Crystal record: CsAgF2 (P4/mmm)

This crystal was derived from CsRbF2 (P4/mmm; itself made from CsF by substitution) by replacing Rb by Ag.

VASP relaxed the cell in PBE, with PBE PAW potentials (F, Ag, Cs_sv), a 520 eV cutoff, Gaussian smearing of 0.02 eV. That geometry also served for G0W0@PBE (VASP). A copy was also relaxed with the machine-learned potential PET-MAD-S 1.6 and r2SCAN+D3(BJ) (GPAW).

Computing times, on virtual CPUs of a shared server
Method | k-points | One run
PBE (VASP) | 7×7×5 | not given
r2SCAN+D3(BJ) (GPAW) | 7×7×5 | 68 s on 2 CPUs
HSE06@PBE (GPAW) | 4×4×3 | 53 s on 2 CPUs
G0W0@PBE (VASP) | 3×3×2 | not given
PET-MAD-S 1.6 | n/a | under 1 s on 1 CPU
One run is the wall time to compute the 4-atom cell from scratch, at fixed geometry with those k-points, plus any analysis of its bands, orbitals and charges, which differs between methods.

A machine-learned potential finds that this structure, once disturbed, distorts and gains at least 200 meV per atom. The G0W0@PBE k-mesh misses a band edge, which was reached by a step of 0.08 eV along the PBE bands.

The crystal is tetragonal, P4/mmm (No. 123), with a = 4.021 Å, c = 5.574 Å. Its sites are F 1b (0, 0, 1/2), 1c (1/2, 1/2, 0); Ag 1d (1/2, 1/2, 1/2); Cs 1a (0, 0, 0). Cs has 6 F at 2.79 to 2.84 Å; Ag has 6 F at 2.79 to 2.84 Å.

Property | PBE | G0W0@PBE | PET-MAD-S 1.6 | r2SCAN+D3(BJ)
Band gap (eV) | 1.53 | 3.62 | n/a | 1.95
Formation energy (eV/atom) | −1.636 | n/a | −1.786 | −1.787
Volume per atom (Å³) | 22.53 | n/a | 21.22 | 20.97
Bulk modulus (GPa) | 30 | n/a | 39 | n/a
Harmonic-mean electron mass (m_e) | 0.457 | n/a | n/a | 0.463
Harmonic-mean hole mass (m_e) | n/a | n/a | n/a | 1.82

In PBE the gap is indirect; the valence edge is mainly Ag d and F p; the conduction edge is mainly Ag s.

At 0 K, PBE finds it unstable, with imaginary vibration at the zone centre (down to 161i cm⁻¹).